Relaxed structures: Nb2CN

Biaxial strain was applied to Nb2CN in the (0001) plane. Positive strain is tensile. Indices refer to the conventional cell of the ordered crystal (R-3m). On the cubic axes of the simpler crystal in which C and N aren't told apart, (0001) is of the type {111}. The atoms and the rest of the lattice relaxed, so that the only stress is the imposed one.

Nb2CN (R-3m), unstable to distortion according to a learned potential, relaxed in LDA (VASP):
{"group": "R-3m", "cell": {"a": 3.109, "c": 30.421}, "sites": [["C", "6c", 0, 0, 0.3758], ["N", "6c", 0, 0, 0.1259], ["Nb", "3a", 0, 0, 0], ["Nb", "3b", 0, 0, 0.5], ["Nb", "6c", 0, 0, 0.2499]]}

Nb2CN (R-3m), +1.2% biaxial strain in the (0001) plane, relaxed in LDA (VASP):
{"group": "R-3m", "cell": {"a": 3.147, "c": 30.065}, "sites": [["C", "6c", 0, 0, 0.3759], ["N", "6c", 0, 0, 0.1261], ["Nb", "3a", 0, 0, 0], ["Nb", "3b", 0, 0, 0.5], ["Nb", "6c", 0, 0, 0.2496]]}

Nb2CN (R-3m), +2.4% biaxial strain in the (0001) plane, relaxed in LDA (VASP):
{"group": "R-3m", "cell": {"a": 3.184, "c": 29.738}, "sites": [["C", "6c", 0, 0, 0.376], ["N", "6c", 0, 0, 0.1262], ["Nb", "3a", 0, 0, 0], ["Nb", "3b", 0, 0, 0.5], ["Nb", "6c", 0, 0, 0.2495]]}

Nb2CN (R-3m), +3.6% biaxial strain in the (0001) plane, relaxed in LDA (VASP):
{"group": "R-3m", "cell": {"a": 3.221, "c": 29.438}, "sites": [["C", "6c", 0, 0, 0.3761], ["N", "6c", 0, 0, 0.1263], ["Nb", "3a", 0, 0, 0], ["Nb", "3b", 0, 0, 0.5], ["Nb", "6c", 0, 0, 0.2494]]}

Nb2CN (R-3m), +3.6% biaxial strain in the (0001) plane, other dimensions held, relaxed in LDA (VASP):
{"group": "R-3m", "cell": {"a": 3.221, "c": 30.42}, "sites": [["C", "6c", 0, 0, 0.376], ["N", "6c", 0, 0, 0.1263], ["Nb", "3a", 0, 0, 0], ["Nb", "3b", 0, 0, 0.5], ["Nb", "6c", 0, 0, 0.2498]]}
